Crystal record: Ge2BiSbO4Cl2 (Amm2)

Ge2BiSbO4Cl2 was modelled from PbSbO2Cl (Cmcm) by replacing 50% of the Sb by Bi in an ordered pattern, then replacing Pb by Ge.

How was it computed?
Our DFT code relaxed the cell in PBE, with our DFT code's soft PAW datasets, plane waves to 420 eV, Gaussian smearing of 0.02 eV. That geometry also served for the hybrid HSE06@PBE (GPAW). A copy was also relaxed with the machine-learned potential SevenNet-l3i5.

Computing times, on virtual CPUs of a shared Intel Xeon (Granite Rapids) server
Method | k-points | One run
PBE (our DFT code) | 5×5×5 | 43 s on 1 CPU
HSE06@PBE (GPAW) | 3×3×3 | not given
SevenNet-l3i5 | n/a | under 1 s on 1 CPU
One run is the wall time to compute the 10-atom cell from scratch, at fixed geometry with those k-points, plus any analysis of its bands, orbitals and charges, which differs between methods.

The HSE06@PBE k-mesh misses a band edge, which was reached by a step of 0.19 eV along the PBE bands. Spin-orbit coupling is left out of the properties listed below, though the crystal holds Bi.

Where are the atoms?
The crystal is orthorhombic (Amm2). Its primitive cell in extended XYZ format, in Å:
10
Lattice="2.681 -6.055 0 2.681 6.055 0 0 0 5.3643" pbc="T T T"
O 1.347 0.008 2.697
O 4.015 0.008 5.349
O 4.015 0.008 2.697
O 1.347 0.008 5.349
Cl 2.681 3.179 4.023
Cl 2.681 -2.857 1.341
Bi 2.681 4.703 1.341
Sb 2.681 -4.981 4.023
Ge 2.681 1.021 1.341
Ge 2.681 -1.096 4.023

What does the calculation predict?
Property | Method and value
Band gap (eV) | PBE gives 1.58, HSE06@PBE gives 2.53
Formation energy (eV/atom) | PBE gives −1.142, SevenNet-l3i5 gives −1.169
Volume per atom (Å³) | PBE gives 17.42, SevenNet-l3i5 gives 17.73
Bulk modulus (GPa) | PBE gives 44

In PBE the gap is indirect; the valence edge is mainly O p, Cl p and Ge s.

What is known of its stability?
At 0 K, PBE finds no imaginary vibration at the zone centre, though SevenNet-l3i5 finds it unstable, with imaginary vibration at the zone centre (down to 54i cm⁻¹).